Relaxed structures: Ta2O5

A uniaxial stress strained Ta2O5 along [100]. Positive strain is tensile. The atoms and the rest of the lattice relaxed, so that the only stress is the imposed one.

Ta2O5 (Cmmm), +1.5% uniaxial strain along [100], relaxed in PBEsol (VASP):
{"group": "Cmmm", "cell": {"a": 3.903, "b": 12.916, "c": 3.863}, "sites": [["O", "2a", 0, 0, 0], ["O", "4i", 0, 0.3162, 0], ["O", "4j", 0, 0.1512, 0.5], ["Ta", "4i", 0, 0.1474, 0]]}

Ta2O5 (Cmmm), +3% uniaxial strain along [100], relaxed in PBEsol (VASP):
{"group": "Cmmm", "cell": {"a": 3.961, "b": 12.823, "c": 3.861}, "sites": [["O", "2a", 0, 0, 0], ["O", "4i", 0, 0.3174, 0], ["O", "4j", 0, 0.1526, 0.5], ["Ta", "4i", 0, 0.1485, 0]]}

Ta2O5 (Cmmm), +4.5% uniaxial strain along [100], relaxed in PBEsol (VASP):
{"group": "Cmmm", "cell": {"a": 4.018, "b": 12.739, "c": 3.859}, "sites": [["O", "2a", 0, 0, 0], ["O", "4i", 0, 0.3183, 0], ["O", "4j", 0, 0.1538, 0.5], ["Ta", "4i", 0, 0.1495, 0]]}

Ta2O5 (Cmmm), +4.5% uniaxial strain along [100], other dimensions held, relaxed in PBEsol (VASP):
{"group": "Cmmm", "cell": {"a": 4.018, "b": 13.017, "c": 3.865}, "sites": [["O", "2a", 0, 0, 0], ["O", "4i", 0, 0.3162, 0], ["O", "4j", 0, 0.152, 0.5], ["Ta", "4i", 0, 0.1483, 0]]}
